Y4Pt4GaSn (P4/m)

Y4Pt4GaSn was built from Y2Pt2Sn (P4/mbm) by replacing 50% of the Sn by Ga in an ordered pattern.

We optimised the atoms and lattice with plane-wave r2SCAN in VASP, keeping the symmetry. We then ran TPSS (VASP) on the result. For comparison we relaxed it with PBEsol (VASP) and the machine-learned potential PET-OMAD-S.

Computing times, on virtual CPUs of a shared Intel Xeon server
Method | k-points | One run
r2SCAN (VASP) | 5×5×9 | not given
r2SCAN (GPAW) | 5×5×9 | 17 min on 8 CPUs
PBEsol (VASP) | 5×5×9 | not given
TPSS (VASP) | 5×5×9 | not given
TM (VASP) | 5×5×9 | not given
PET-OMAD-S | n/a | under 1 s on 1 CPU
One run is the wall time to compute the 10-atom cell from scratch, at fixed geometry with those k-points, plus any analysis of its bands, orbitals and charges, which differs between methods.

The density of states is a broadened average over interpolated bands, and can be 20% or more from the value at the Fermi level itself.

The crystal is tetragonal (P4/m). Its primitive cell in POSCAR format:
Y4Pt4GaSn
1.0
7.6111 0 0
0 7.6111 0
0 0 3.7229
Y Ga Sn Pt
4 1 1 4
Direct
0.1659 0.6803 0
0.8341 0.3197 0
0.3197 0.1659 0
0.6803 0.8341 0
0 0 0.5
0.5 0.5 0.5
0.3694 0.8709 0.5
0.6306 0.1291 0.5
0.1291 0.3694 0.5
0.8709 0.6306 0.5

Property | r2SCAN | PBEsol | PET-OMAD-S | TPSS
Formation energy (eV/atom) | −1.178 | −1.078 | −1.085 | n/a
Volume per atom (Å³) | 21.57 | 20.95 | 20.93 | n/a
Bulk modulus (GPa) | n/a | n/a | 104 | n/a
Density of states within 0.4 eV of E_F (states/eV per atom) | 0.54 | 0.58 | n/a | 0.59

It has no band gap in r2SCAN.

At 0 K, PET-OMAD-S finds no imaginary vibration in a supercell of 20 atoms.